Crystal record: Ca4Si2SeS7 (Pm)

Ca4Si2SeS7 was derived from Ca2SiS4 (Ama2) by replacing 12.5% of the S by Se in an ordered pattern.

How was it computed?
Our DFT code relaxed the cell in r2SCAN, with our DFT code's soft PAW datasets, plane waves to 500 eV, Gaussian smearing of 0.02 eV. That geometry also served for the hybrid HSE06 (VASP). A copy was also relaxed with PBEsol (our DFT code).

Computing times, on virtual CPUs of a shared AMD EPYC server
Method | k-points | One run
r2SCAN (our DFT code) | 3×5×5 | 1.9 min on 1 CPU
PBEsol (our DFT code) | 3×5×5 | 62 s on 1 CPU
r2SCAN+D3(BJ) (our DFT code) | 3×5×5 | 62 s on 1 CPU
r2SCANh (VASP) | 2×3×3 | not given
HSE06 (VASP) | 2×3×3 | not given
One run is the wall time to compute the 14-atom cell from scratch, at fixed geometry with those k-points, plus any analysis of its bands, orbitals and charges, which differs between methods.

The formation energy's elemental references include the S8 molecule.

What does the calculation predict?
Band gap (eV): r2SCAN gives 3.28, HSE06 gives 3.91, PBEsol gives 2.69
Formation energy (eV/atom): r2SCAN gives −1.715, PBEsol gives −1.531
Volume per atom (Å³): r2SCAN gives 23.24, PBEsol gives 22.37
Mean static permittivity: PBEsol gives 12.1

In r2SCAN the valence edge is mainly S p and Se p.

What is known of its stability?
At 0 K, r2SCAN finds a vibration that is very soft or unstable, though PBEsol finds no imaginary vibration at the zone centre. Its r2SCAN energy of mixing from Ca2SiS4 and Ca2SiSe4 in the Ama2 structure is +13 meV/atom.

Where are the atoms?
data_Ca4Si2SeS7
_symmetry_space_group_name_H-M 'Pm'
_symmetry_Int_Tables_number 6
_cell_length_a 6.06
_cell_length_b 9.437
_cell_length_c 6.063
_cell_angle_alpha 90
_cell_angle_beta 110.21
_cell_angle_gamma 90
loop_
_atom_site_label
_atom_site_fract_x
_atom_site_fract_y
_atom_site_fract_z
Si1 0.2229 0.5 0.6886
Si2 0.6948 0 0.2244
Se1 0.8617 0.5 0.7311
S1 0.7319 0 0.8855
S2 0.1731 0.5 0.3214
S3 0.3261 0 0.1744
S4 0.4016 0.316 0.864
S5 0.869 0.182 0.4075
Ca1 0.0138 0.2456 0.0149
Ca2 0.6324 0.5 0.2406
Ca3 0.2595 0 0.6325